ZrTiFeCo3 (P-3m1)

The starting structure is that of TiTaFe4 (P-3m1), with the Fe on one of its sites replaced by Co, and Ta replaced by Zr.

VASP relaxed the atoms and the lattice in PBE, with PBE PAW potentials (Ti_pv, Fe_pv, Co, Zr_sv), a 520 eV cutoff, Gaussian smearing of 0.1 eV and 6×6×4 k-points along the computed cell's own vectors. The spins are collinear and spin–orbit coupling is left out, so no moment has an orbital part. An atom's moment is the part within a sphere round it, so the atoms' moments needn't add up to the cell's. In a test, such moments on V to Ni lay typically 0.2 to 0.4 μB from measured ordered moments. In a test, a search of spin orders like the one below ended with antiparallel spins for three in four known antiferromagnets, and with parallel ones for seven in eight ferromagnets.

Computing times, on virtual CPUs of a shared Intel Xeon server
Method | k-points | Work | Runs | Total CPU time
PBE (VASP) | 6×6×4 | 1 cell of 12 atoms, relaxed | 6 | 7 h
A total includes any relaxation, mostly from another method's geometry, and further runs for band edges, spin states, other properties or references, whose cells and meshes can differ.

The PBE formation energy is against the pure elements, each relaxed by the same method, and has no fitted corrections. In a test on known compounds, such values lay typically 0.05 eV per atom from measured enthalpies, and over 0.18 in one case of ten. It doesn't show whether the crystal is stable against other compounds.

The crystal is trigonal, P-3m1 (No. 164), with a = 4.865 Å, c = 7.720 Å. These and the sites are of the conventional cell, and the computed one has 12 atoms.

Element | Site | Position | Spin moment in PBE (μB)
Ti | 2d | 1/3, 2/3, 0.0452 | −0.46
Fe | 1b | 0, 0, 1/2 | 1.92
Fe | 1a | 0, 0, 0 | 1.84
Co | 6i | 0.3378, 0.1689, 0.2442 | 0.63
Zr | 2d | 1/3, 2/3, 0.4227 | −0.24

Net spin moment of the 12-atom cell: PBE gives 5.55 μB
Formation energy: PBE gives −0.305 eV/atom
Volume: PBE gives 13.19 Å³ per atom

In PBE the state given has antiparallel spins that don't cancel, and no gap or one of under 0.1 eV. Its spins started with sizes of 3 μB on Fe and 2.5 μB on Co. The crystal was first relaxed from a start with parallel spins, and two other patterns of signs were then tried at that geometry. The first state is the one given. The nearest other had antiparallel spins that cancel, and lay within 1 meV per atom of Co or Fe of it, above or below. So small a difference leaves the true order open. The relaxation kept the symmetry of the atoms and their starting spins. Any distortions of under 0.02 Å were then averaged out.